Relaxed structures: Ta6Ga5

One point defect at a time was put into Ta6Ga5: Ga vacancy (next to 8 Ta); Ta vacancy (11-fold site); Ga interstitial. The perfect cell has 44 atoms. Its lattice was held, and the atoms relaxed.

Ta6Ga5 (P63/mmc), relaxed in r2SCAN+D3(BJ):
{"group": "P6_3/mmc", "cell": {"a": 8.839, "c": 5.423}, "sites": [["Ga", "2a", 0, 0, 0], ["Ga", "2d", "1/3", "2/3", 0.75], ["Ga", "6h", 0.2057, 0.4115, 0.25], ["Ta", "6g", 0, 0.5, 0], ["Ta", "6h", 0.1527, 0.3054, 0.75]]}

A neutral Ga vacancy (next to 8 Ta) in Ta6Ga5 (P63/mmc), 44-atom cell, relaxed in r2SCAN:
{"group": "Amm2", "cell": {"a": 10.891, "b": 8.881, "c": 15.382}, "sites": [["Ga", "2a", 0, 0, 0.2103], ["Ga", "2a", 0, 0, 0.6663], ["Ga", "2b", 0.5, 0, 0.6666], ["Ga", "4c", 0.1226, 0, 0.9993], ["Ga", "4c", 0.2405, 0, 0.3329], ["Ga", "4c", 0.2585, 0, 0.7886], ["Ga", "4c", 0.3739, 0, 0.9995], ["Ga", "4d", 0, 0.1884, 0.396], ["Ga", "4e", 0.5, 0.21, 0.4056], ["Ga", "8f", 0.2551, 0.1927, 0.6026], ["Ta", "2a", 0, 0, 0.846], ["Ta", "2b", 0.5, 0, 0.8452], ["Ta", "4c", 0.1248, 0, 0.5022], ["Ta", "4c", 0.2464, 0, 0.1516], ["Ta", "4c", 0.3743, 0, 0.496], ["Ta", "4d", 0, 0.2286, 0.077], ["Ta", "4e", 0.5, 0.2178, 0.0814], ["Ta", "8f", 0.1253, 0.2467, 0.7487], ["Ta", "8f", 0.2467, 0.2265, 0.922], ["Ta", "8f", 0.3743, 0.232, 0.2517]]}

A neutral Ga vacancy (next to 8 Ta) in Ta6Ga5 (P63/mmc), 44-atom cell, relaxed in PBEsol:
{"group": "Amm2", "cell": {"a": 10.836, "b": 8.835, "c": 15.303}, "sites": [["Ga", "2a", 0, 0, 0.2098], ["Ga", "2a", 0, 0, 0.6664], ["Ga", "2b", 0.5, 0, 0.6659], ["Ga", "4c", 0.1228, 0, 0.9994], ["Ga", "4c", 0.2397, 0, 0.3333], ["Ga", "4c", 0.2589, 0, 0.7881], ["Ga", "4c", 0.3737, 0, 0.9988], ["Ga", "4d", 0, 0.1888, 0.3962], ["Ga", "4e", 0.5, 0.2112, 0.4063], ["Ga", "8f", 0.2555, 0.1927, 0.6025], ["Ta", "2a", 0, 0, 0.8461], ["Ta", "2b", 0.5, 0, 0.8447], ["Ta", "4c", 0.125, 0, 0.5024], ["Ta", "4c", 0.247, 0, 0.1515], ["Ta", "4c", 0.3743, 0, 0.4956], ["Ta", "4d", 0, 0.2287, 0.077], ["Ta", "4e", 0.5, 0.216, 0.0824], ["Ta", "8f", 0.1254, 0.2467, 0.7486], ["Ta", "8f", 0.2465, 0.2266, 0.9219], ["Ta", "8f", 0.3745, 0.2311, 0.2518]]}

A neutral Ga vacancy (next to 8 Ta) in Ta6Ga5 (P63/mmc), 44-atom cell, relaxed in r2SCAN+D3(BJ):
{"group": "Amm2", "cell": {"a": 10.847, "b": 8.839, "c": 15.31}, "sites": [["Ga", "2a", 0, 0, 0.2104], ["Ga", "2a", 0, 0, 0.6664], ["Ga", "2b", 0.5, 0, 0.6664], ["Ga", "4c", 0.1225, 0, 0.9994], ["Ga", "4c", 0.2391, 0, 0.333], ["Ga", "4c", 0.259, 0, 0.7881], ["Ga", "4c", 0.3738, 0, 0.9993], ["Ga", "4d", 0, 0.1881, 0.396], ["Ga", "4e", 0.5, 0.2109, 0.406], ["Ga", "8f", 0.2556, 0.1925, 0.6026], ["Ta", "2a", 0, 0, 0.8463], ["Ta", "2b", 0.5, 0, 0.8452], ["Ta", "4c", 0.1248, 0, 0.5025], ["Ta", "4c", 0.2465, 0, 0.1513], ["Ta", "4c", 0.3743, 0, 0.4955], ["Ta", "4d", 0, 0.2283, 0.0769], ["Ta", "4e", 0.5, 0.2167, 0.0817], ["Ta", "8f", 0.1253, 0.2464, 0.7485], ["Ta", "8f", 0.2465, 0.2259, 0.922], ["Ta", "8f", 0.3744, 0.2311, 0.252]]}

A neutral Ta vacancy (11-fold site) in Ta6Ga5 (P63/mmc), 44-atom cell, relaxed in r2SCAN:
{"group": "Amm2", "cell": {"a": 10.891, "b": 8.881, "c": 15.382}, "sites": [["Ga", "2a", 0, 0, 0.2071], ["Ga", "2a", 0, 0, 0.668], ["Ga", "2b", 0.5, 0, 0.1925], ["Ga", "2b", 0.5, 0, 0.672], ["Ga", "4c", 0.1229, 0, 0.0002], ["Ga", "4c", 0.2341, 0, 0.3325], ["Ga", "4c", 0.262, 0, 0.8005], ["Ga", "4c", 0.3805, 0, 0.9875], ["Ga", "4d", 0, 0.1856, 0.3957], ["Ga", "4e", 0.5, 0.2457, 0.4026], ["Ga", "8f", 0.2574, 0.189, 0.6038], ["Ta", "2a", 0, 0, 0.8485], ["Ta", "4c", 0.1252, 0, 0.5044], ["Ta", "4c", 0.2492, 0, 0.1498], ["Ta", "4c", 0.3736, 0, 0.4895], ["Ta", "4d", 0, 0.2291, 0.0763], ["Ta", "4e", 0.5, 0.2304, 0.0762], ["Ta", "8f", 0.1242, 0.2438, 0.7489], ["Ta", "8f", 0.2427, 0.2325, 0.9268], ["Ta", "8f", 0.3724, 0.2356, 0.2542]]}

A neutral Ta vacancy (11-fold site) in Ta6Ga5 (P63/mmc), 44-atom cell, relaxed in PBEsol:
{"group": "Amm2", "cell": {"a": 10.836, "b": 8.835, "c": 15.303}, "sites": [["Ga", "2a", 0, 0, 0.2066], ["Ga", "2a", 0, 0, 0.6679], ["Ga", "2b", 0.5, 0, 0.1918], ["Ga", "2b", 0.5, 0, 0.6733], ["Ga", "4c", 0.1229, 0, 0.0002], ["Ga", "4c", 0.2338, 0, 0.3324], ["Ga", "4c", 0.2631, 0, 0.8007], ["Ga", "4c", 0.3804, 0, 0.9881], ["Ga", "4d", 0, 0.1861, 0.3957], ["Ga", "4e", 0.5, 0.2461, 0.4026], ["Ga", "8f", 0.2578, 0.1882, 0.604], ["Ta", "2a", 0, 0, 0.8484], ["Ta", "4c", 0.1254, 0, 0.5042], ["Ta", "4c", 0.2491, 0, 0.1497], ["Ta", "4c", 0.374, 0, 0.489], ["Ta", "4d", 0, 0.2295, 0.0761], ["Ta", "4e", 0.5, 0.2311, 0.0763], ["Ta", "8f", 0.1243, 0.2434, 0.7488], ["Ta", "8f", 0.2428, 0.2325, 0.9267], ["Ta", "8f", 0.3723, 0.2347, 0.2543]]}

A neutral Ta vacancy (11-fold site) in Ta6Ga5 (P63/mmc), 44-atom cell, relaxed in r2SCAN+D3(BJ):
{"group": "Amm2", "cell": {"a": 10.847, "b": 8.839, "c": 15.31}, "sites": [["Ga", "2a", 0, 0, 0.2072], ["Ga", "2a", 0, 0, 0.6679], ["Ga", "2b", 0.5, 0, 0.1924], ["Ga", "2b", 0.5, 0, 0.6726], ["Ga", "4c", 0.1228, 0, 0.0001], ["Ga", "4c", 0.2331, 0, 0.3324], ["Ga", "4c", 0.2632, 0, 0.8008], ["Ga", "4c", 0.3808, 0, 0.9872], ["Ga", "4d", 0, 0.1853, 0.3955], ["Ga", "4e", 0.5, 0.2472, 0.4028], ["Ga", "8f", 0.2579, 0.1885, 0.6039], ["Ta", "2a", 0, 0, 0.8487], ["Ta", "4c", 0.1253, 0, 0.5045], ["Ta", "4c", 0.2492, 0, 0.1493], ["Ta", "4c", 0.3738, 0, 0.4889], ["Ta", "4d", 0, 0.2288, 0.0761], ["Ta", "4e", 0.5, 0.2303, 0.0764], ["Ta", "8f", 0.1243, 0.2432, 0.7487], ["Ta", "8f", 0.2426, 0.2321, 0.9269], ["Ta", "8f", 0.3725, 0.2352, 0.2545]]}

A neutral Ga interstitial in Ta6Ga5 (P63/mmc), 44-atom cell, relaxed in r2SCAN:
{"group": "P-6m2", "cell": {"a": 8.881, "c": 10.891}, "sites": [["Ga", "1d", "1/3", "2/3", 0.5], ["Ga", "1e", "2/3", "1/3", 0], ["Ga", "1f", "2/3", "1/3", 0.5], ["Ga", "2g", 0, 0, 0.1207], ["Ga", "2g", 0, 0, 0.3755], ["Ga", "2h", "1/3", "2/3", 0.2374], ["Ga", "3j", 0.2072, 0.4144, 0], ["Ga", "3k", 0.1782, 0.3564, 0.5], ["Ga", "6n", 0.4194, 0.2097, 0.2532], ["Ta", "3j", 0.3078, 0.1539, 0], ["Ta", "3k", 0.3151, 0.1575, 0.5], ["Ta", "6n", 0.0105, 0.5052, 0.3749], ["Ta", "6n", 0.1507, 0.3014, 0.2449], ["Ta", "6n", 0.5011, 0.0022, 0.1252]]}

A neutral Ga interstitial in Ta6Ga5 (P63/mmc), 44-atom cell, relaxed in PBEsol:
{"group": "P-6m2", "cell": {"a": 8.835, "c": 10.836}, "sites": [["Ga", "1d", "1/3", "2/3", 0.5], ["Ga", "1e", "2/3", "1/3", 0], ["Ga", "1f", "2/3", "1/3", 0.5], ["Ga", "2g", 0, 0, 0.121], ["Ga", "2g", 0, 0, 0.3752], ["Ga", "2h", "1/3", "2/3", 0.2365], ["Ga", "3j", 0.2068, 0.4137, 0], ["Ga", "3k", 0.1779, 0.3557, 0.5], ["Ga", "6n", 0.4192, 0.2096, 0.2532], ["Ta", "3j", 0.3079, 0.154, 0], ["Ta", "3k", 0.3153, 0.1576, 0.5], ["Ta", "6n", 0.0105, 0.5053, 0.3749], ["Ta", "6n", 0.151, 0.3019, 0.245], ["Ta", "6n", 0.5011, 0.0022, 0.1251]]}

A neutral Ga interstitial in Ta6Ga5 (P63/mmc), 44-atom cell, relaxed in r2SCAN+D3(BJ):
{"group": "P-6m2", "cell": {"a": 8.839, "c": 10.847}, "sites": [["Ga", "1d", "1/3", "2/3", 0.5], ["Ga", "1e", "2/3", "1/3", 0], ["Ga", "1f", "2/3", "1/3", 0.5], ["Ga", "2g", 0, 0, 0.1206], ["Ga", "2g", 0, 0, 0.3757], ["Ga", "2h", "1/3", "2/3", 0.2371], ["Ga", "3j", 0.2072, 0.4145, 0], ["Ga", "3k", 0.1781, 0.3562, 0.5], ["Ga", "6n", 0.4196, 0.2098, 0.2533], ["Ta", "3j", 0.3074, 0.1537, 0], ["Ta", "3k", 0.3149, 0.1575, 0.5], ["Ta", "6n", 0.0106, 0.5053, 0.375], ["Ta", "6n", 0.1504, 0.3009, 0.2449], ["Ta", "6n", 0.5012, 0.0023, 0.1252]]}
